Relaxed structures: Ti3Zn2Ga

In Ti3Zn2Ga, every Ga atom was replaced by Al, Si, In or Sn. Each began in the structure of Ti3Zn2Ga, and the atoms and the lattice relaxed within its symmetry.

Ti3Zn2Ga (P4/mmm), relaxed in optB88-vdW (VASP):
{"group": "P4/mmm", "cell": {"a": 2.817, "c": 11.657}, "sites": [["Ga", "1d", 0.5, 0.5, 0.5], ["Ti", "1a", 0, 0, 0], ["Ti", "2g", 0, 0, 0.334], ["Zn", "2h", 0.5, 0.5, 0.1659]]}

Ti3Zn2Ga (P4/mmm), relaxed in vdW-DF3-opt2 (Quantum ESPRESSO):
{"group": "P4/mmm", "cell": {"a": 2.801, "c": 11.549}, "sites": [["Ga", "1d", 0.5, 0.5, 0.5], ["Ti", "1a", 0, 0, 0], ["Ti", "2g", 0, 0, 0.3334], ["Zn", "2h", 0.5, 0.5, 0.1658]]}

Ti3Zn2Ga (P4/mmm), relaxed in HSEsol (our DFT code):
{"group": "P4/mmm", "cell": {"a": 2.786, "c": 11.543}, "sites": [["Ga", "1d", 0.5, 0.5, 0.5], ["Ti", "1a", 0, 0, 0], ["Ti", "2g", 0, 0, 0.334], ["Zn", "2h", 0.5, 0.5, 0.1653]]}

Ti3Zn2Al (P4/mmm), relaxed in vdW-DF3-opt2 (Quantum ESPRESSO):
{"group": "P4/mmm", "cell": {"a": 2.803, "c": 11.682}, "sites": [["Al", "1d", 0.5, 0.5, 0.5], ["Ti", "1a", 0, 0, 0], ["Ti", "2g", 0, 0, 0.3298], ["Zn", "2h", 0.5, 0.5, 0.164]]}

Ti3Zn2Al (P4/mmm), relaxed in r2SCAN+SOC (our DFT code):
{"group": "P4/mmm", "cell": {"a": 2.816, "c": 11.689}, "sites": [["Al", "1d", 0.5, 0.5, 0.5], ["Ti", "1a", 0, 0, 0], ["Ti", "2g", 0, 0, 0.3299], ["Zn", "2h", 0.5, 0.5, 0.1639]]}

Ti3Zn2Al (P4/mmm), relaxed in HSE06 (our DFT code):
{"group": "P4/mmm", "cell": {"a": 2.82, "c": 11.764}, "sites": [["Al", "1d", 0.5, 0.5, 0.5], ["Ti", "1a", 0, 0, 0], ["Ti", "2g", 0, 0, 0.3318], ["Zn", "2h", 0.5, 0.5, 0.1639]]}

Ti3Zn2Al (P4/mmm), relaxed in HSEsol (our DFT code):
{"group": "P4/mmm", "cell": {"a": 2.794, "c": 11.639}, "sites": [["Al", "1d", 0.5, 0.5, 0.5], ["Ti", "1a", 0, 0, 0], ["Ti", "2g", 0, 0, 0.3308], ["Zn", "2h", 0.5, 0.5, 0.1636]]}

Ti3Zn2Si (P4/mmm), relaxed in vdW-DF3-opt2 (Quantum ESPRESSO):
{"group": "P4/mmm", "cell": {"a": 2.746, "c": 11.725}, "sites": [["Si", "1d", 0.5, 0.5, 0.5], ["Ti", "1a", 0, 0, 0], ["Ti", "2g", 0, 0, 0.3436], ["Zn", "2h", 0.5, 0.5, 0.1694]]}

Ti3Zn2Si (P4/mmm), relaxed in r2SCAN+SOC (our DFT code):
{"group": "P4/mmm", "cell": {"a": 2.747, "c": 11.791}, "sites": [["Si", "1d", 0.5, 0.5, 0.5], ["Ti", "1a", 0, 0, 0], ["Ti", "2g", 0, 0, 0.3448], ["Zn", "2h", 0.5, 0.5, 0.1696]]}

Ti3Zn2Si (P4/mmm), relaxed in HSE06 (our DFT code):
{"group": "P4/mmm", "cell": {"a": 2.75, "c": 11.901}, "sites": [["Si", "1d", 0.5, 0.5, 0.5], ["Ti", "1a", 0, 0, 0], ["Ti", "2g", 0, 0, 0.3479], ["Zn", "2h", 0.5, 0.5, 0.1701]]}

Ti3Zn2Si (P4/mmm), relaxed in HSEsol (our DFT code):
{"group": "P4/mmm", "cell": {"a": 2.724, "c": 11.765}, "sites": [["Si", "1d", 0.5, 0.5, 0.5], ["Ti", "1a", 0, 0, 0], ["Ti", "2g", 0, 0, 0.3467], ["Zn", "2h", 0.5, 0.5, 0.1698]]}

Ti3Zn2In (P4/mmm), relaxed in vdW-DF3-opt2 (Quantum ESPRESSO):
{"group": "P4/mmm", "cell": {"a": 2.866, "c": 11.862}, "sites": [["In", "1d", 0.5, 0.5, 0.5], ["Ti", "1a", 0, 0, 0], ["Ti", "2g", 0, 0, 0.3113], ["Zn", "2h", 0.5, 0.5, 0.1571]]}

Ti3Zn2In (P4/mmm), relaxed in r2SCAN+SOC (our DFT code):
{"group": "P4/mmm", "cell": {"a": 2.88, "c": 11.898}, "sites": [["In", "1d", 0.5, 0.5, 0.5], ["Ti", "1a", 0, 0, 0], ["Ti", "2g", 0, 0, 0.3111], ["Zn", "2h", 0.5, 0.5, 0.1569]]}

Ti3Zn2In (P4/mmm), relaxed in HSE06 (our DFT code):
{"group": "P4/mmm", "cell": {"a": 2.87, "c": 12.07}, "sites": [["In", "1d", 0.5, 0.5, 0.5], ["Ti", "1a", 0, 0, 0], ["Ti", "2g", 0, 0, 0.3131], ["Zn", "2h", 0.5, 0.5, 0.1575]]}

Ti3Zn2In (P4/mmm), relaxed in HSEsol (our DFT code):
{"group": "P4/mmm", "cell": {"a": 2.84, "c": 11.932}, "sites": [["In", "1d", 0.5, 0.5, 0.5], ["Ti", "1a", 0, 0, 0], ["Ti", "2g", 0, 0, 0.3127], ["Zn", "2h", 0.5, 0.5, 0.1574]]}

Ti3Zn2Sn (P4/mmm), relaxed in PBEsol (our DFT code):
{"group": "P4/mmm", "cell": {"a": 2.9, "c": 11.524}, "sites": [["Sn", "1d", 0.5, 0.5, 0.5], ["Ti", "1a", 0, 0, 0], ["Ti", "2g", 0, 0, 0.3114], ["Zn", "2h", 0.5, 0.5, 0.1564]]}

Ti3Zn2Sn (P4/mmm), relaxed in optB88-vdW (VASP):
{"group": "P4/mmm", "cell": {"a": 2.932, "c": 11.699}, "sites": [["Sn", "1d", 0.5, 0.5, 0.5], ["Ti", "1a", 0, 0, 0], ["Ti", "2g", 0, 0, 0.311], ["Zn", "2h", 0.5, 0.5, 0.1562]]}

Ti3Zn2Sn (P4/mmm), relaxed in vdW-DF3-opt2 (Quantum ESPRESSO):
{"group": "P4/mmm", "cell": {"a": 2.914, "c": 11.586}, "sites": [["Sn", "1d", 0.5, 0.5, 0.5], ["Ti", "1a", 0, 0, 0], ["Ti", "2g", 0, 0, 0.3109], ["Zn", "2h", 0.5, 0.5, 0.1562]]}

Ti3Zn2Sn (P4/mmm), relaxed in r2SCAN+SOC (our DFT code):
{"group": "P4/mmm", "cell": {"a": 2.921, "c": 11.636}, "sites": [["Sn", "1d", 0.5, 0.5, 0.5], ["Ti", "1a", 0, 0, 0], ["Ti", "2g", 0, 0, 0.3108], ["Zn", "2h", 0.5, 0.5, 0.156]]}

Ti3Zn2Sn (P4/mmm), relaxed in HSE06 (our DFT code):
{"group": "P4/mmm", "cell": {"a": 2.907, "c": 11.801}, "sites": [["Sn", "1d", 0.5, 0.5, 0.5], ["Ti", "1a", 0, 0, 0], ["Ti", "2g", 0, 0, 0.3139], ["Zn", "2h", 0.5, 0.5, 0.1567]]}

Ti3Zn2Sn (P4/mmm), relaxed in HSEsol (our DFT code):
{"group": "P4/mmm", "cell": {"a": 2.881, "c": 11.642}, "sites": [["Sn", "1d", 0.5, 0.5, 0.5], ["Ti", "1a", 0, 0, 0], ["Ti", "2g", 0, 0, 0.3133], ["Zn", "2h", 0.5, 0.5, 0.1566]]}

Ti3Zn2Sn (P4/mmm), held on the lattice of Ti3Zn2Ga, relaxed in r2SCAN (our DFT code):
{"group": "P4/mmm", "cell": {"a": 2.813, "c": 11.565}, "sites": [["Sn", "1d", 0.5, 0.5, 0.5], ["Ti", "1a", 0, 0, 0], ["Ti", "2g", 0, 0, 0.3133], ["Zn", "2h", 0.5, 0.5, 0.1571]]}

Ti3Zn2Sn (P4/mmm), held on the lattice of Ti3Zn2Ga, relaxed in PBEsol (our DFT code):
{"group": "P4/mmm", "cell": {"a": 2.785, "c": 11.526}, "sites": [["Sn", "1d", 0.5, 0.5, 0.5], ["Ti", "1a", 0, 0, 0], ["Ti", "2g", 0, 0, 0.3144], ["Zn", "2h", 0.5, 0.5, 0.1578]]}

Ti3Zn2Sn (P4/mmm), held on the lattice of Ti3Zn2Ga, relaxed in vdW-DF3-opt2 (Quantum ESPRESSO):
{"group": "P4/mmm", "cell": {"a": 2.801, "c": 11.548}, "sites": [["Sn", "1d", 0.5, 0.5, 0.5], ["Ti", "1a", 0, 0, 0], ["Ti", "2g", 0, 0, 0.3133], ["Zn", "2h", 0.5, 0.5, 0.1572]]}

Ti3Zn2Sn (P4/mmm), held on the lattice of Ti3Zn2Ga, relaxed in r2SCAN+SOC (our DFT code):
{"group": "P4/mmm", "cell": {"a": 2.814, "c": 11.56}, "sites": [["Sn", "1d", 0.5, 0.5, 0.5], ["Ti", "1a", 0, 0, 0], ["Ti", "2g", 0, 0, 0.3133], ["Zn", "2h", 0.5, 0.5, 0.1572]]}

Ti3Zn2Sn (P4/mmm), held on the lattice of Ti3Zn2Ga, relaxed in HSE06 (our DFT code):
{"group": "P4/mmm", "cell": {"a": 2.815, "c": 11.677}, "sites": [["Sn", "1d", 0.5, 0.5, 0.5], ["Ti", "1a", 0, 0, 0], ["Ti", "2g", 0, 0, 0.315], ["Zn", "2h", 0.5, 0.5, 0.1575]]}

Ti3Zn2Sn (P4/mmm), held on the lattice of Ti3Zn2Ga, relaxed in HSEsol (our DFT code):
{"group": "P4/mmm", "cell": {"a": 2.785, "c": 11.548}, "sites": [["Sn", "1d", 0.5, 0.5, 0.5], ["Ti", "1a", 0, 0, 0], ["Ti", "2g", 0, 0, 0.3147], ["Zn", "2h", 0.5, 0.5, 0.1575]]}
